Relaxed structures: Sc3BiTe2

Films of Sc3BiTe2 were cut with (001), (100) or (110) faces. Each has the bulk's composition, and bare surfaces. Indices refer to the conventional cell of the ordered crystal (I4/mmm). The in-plane lattice was held at the bulk's, and all atoms relaxed.

The (001) surface of Sc3BiTe2 (I4/mmm), 8.8 Å film, relaxed in r2SCAN:
6
Lattice="4.1924 0 0 0 4.1924 0 0 0 18.9083" pbc="T T F"
Te 0 0 6.29
Sc 2.096 2.096 6.665
Sc 0 0 9.454
Bi 2.096 2.096 9.454
Sc 2.096 2.096 12.244
Te 0 0 12.619

The (001) surface of Sc3BiTe2 (I4/mmm), 8.8 Å film, relaxed in PBEsol:
6
Lattice="4.1364 0 0 0 4.1364 0 0 0 18.9083" pbc="T T F"
Te 0 0 6.34
Sc 2.068 2.068 6.686
Sc 0 0 9.454
Bi 2.068 2.068 9.454
Sc 2.068 2.068 12.222
Te 0 0 12.569

The (100) surface of Sc3BiTe2 (I4/mmm), 8.3 Å film, relaxed in r2SCAN:
24
Lattice="17.7865 0 0 0 4.1924 0 0 0 19.2047" pbc="T T F"
Bi 8.893 2.096 6.112
Te 2.987 2.096 6.308
Te 14.799 2.096 6.308
Sc 0 2.096 6.845
Sc 6.005 2.096 6.841
Sc 11.782 2.096 6.841
Sc 8.893 0 8.278
Sc 2.979 0 8.406
Sc 14.808 0 8.406
Bi 0 0 8.746
Te 5.922 0 8.708
Te 11.865 0 8.708
Te 2.971 2.096 10.497
Bi 8.893 2.096 10.459
Te 14.815 2.096 10.497
Sc 5.914 2.096 10.798
Sc 11.872 2.096 10.798
Sc 0 2.096 10.927
Sc 2.888 0 12.363
Sc 8.893 0 12.359
Sc 14.898 0 12.363
Te 5.906 0 12.897
Te 11.881 0 12.897
Bi 0 0 13.092

The (100) surface of Sc3BiTe2 (I4/mmm), 8.3 Å film, relaxed in PBEsol:
24
Lattice="17.543 0 0 0 4.1364 0 0 0 19.2047" pbc="T T F"
Bi 8.772 2.068 6.122
Te 2.939 2.068 6.334
Te 14.604 2.068 6.334
Sc 0 2.068 6.878
Sc 5.897 2.068 6.874
Sc 11.646 2.068 6.874
Sc 8.772 0 8.28
Sc 2.959 0 8.418
Sc 14.584 0 8.418
Te 5.854 0 8.737
Te 11.689 0 8.737
Bi 0 0 8.784
Bi 8.772 2.068 10.42
Te 2.918 2.068 10.468
Te 14.625 2.068 10.468
Sc 5.812 2.068 10.786
Sc 11.731 2.068 10.786
Sc 0 2.068 10.925
Sc 2.874 0 12.33
Sc 8.772 0 12.327
Sc 14.669 0 12.33
Te 5.832 0 12.871
Te 11.711 0 12.871
Bi 0 0 13.083
